Relaxed structures: Ru2P

In Ru2P, every Ru atom was replaced by Mn, Fe or Ni. Each began in the structure of Ru2P, and the atoms and the lattice relaxed within its symmetry.

Mn2P (P-62m), spin-polarized, relaxed in PBEsol (VASP):
{"group": "P-62m", "cell": {"a": 5.998, "c": 3.216}, "sites": [["Mn", "3f", 0, 0.2561, 0], ["Mn", "3g", 0, 0.5997, 0.5], ["P", "1b", 0, 0, 0.5], ["P", "2c", "1/3", "2/3", 0]]}

Fe2P (P-62m), spin-polarized, relaxed in PBEsol (VASP):
{"group": "P-62m", "cell": {"a": 5.716, "c": 3.405}, "sites": [["Fe", "3f", 0, 0.2567, 0], ["Fe", "3g", 0, 0.5902, 0.5], ["P", "1b", 0, 0, 0.5], ["P", "2c", "1/3", "2/3", 0]]}

Ni2P (P-62m), relaxed in PBEsol (VASP):
{"group": "P-62m", "cell": {"a": 5.802, "c": 3.325}, "sites": [["Ni", "3f", 0, 0.259, 0], ["Ni", "3g", 0, 0.5996, 0.5], ["P", "1b", 0, 0, 0.5], ["P", "2c", "1/3", "2/3", 0]]}

Mn2P (P-62m), held on the lattice of Ru2P, spin-polarized, relaxed in PBEsol (VASP):
{"group": "P-62m", "cell": {"a": 5.977, "c": 3.773}, "sites": [["Mn", "3f", 0, 0.2503, 0], ["Mn", "3g", 0, 0.5916, 0.5], ["P", "1b", 0, 0, 0.5], ["P", "2c", "1/3", "2/3", 0]]}
